Relaxed structures: HfZrBi2Br2

Biaxial strain was applied to a sheet of HfZrBi2Br2 in its plane. Positive strain is tensile. Only the atoms relaxed in the strained cells.

A sheet of HfZrBi2Br2, +0.5% biaxial strain in its plane, relaxed in PBE (VASP):
6
Lattice="6.9943 0 0 0 3.4062 0 0 0 16.7601" pbc="T T F"
Bi 5.643 1.703 6.245
Br 2.165 0 6.666
Hf 0 0 8.38
Zr 3.497 1.703 8.38
Br 4.83 0 10.095
Bi 1.351 1.703 10.515

A sheet of HfZrBi2Br2, +1% biaxial strain in its plane, relaxed in PBE (VASP):
6
Lattice="7.0291 0 0 0 3.4231 0 0 0 16.7601" pbc="T T F"
Bi 5.672 1.712 6.256
Br 2.176 0 6.673
Hf 0 0 8.38
Zr 3.515 1.712 8.38
Br 4.853 0 10.088
Bi 1.357 1.712 10.505

A sheet of HfZrBi2Br2, +1.5% biaxial strain in its plane, relaxed in PBE (VASP):
6
Lattice="7.0638 0 0 0 3.4401 0 0 0 16.7601" pbc="T T F"
Bi 5.701 1.72 6.266
Br 2.189 0 6.679
Hf 0 0 8.38
Zr 3.532 1.72 8.38
Br 4.875 0 10.082
Bi 1.363 1.72 10.494
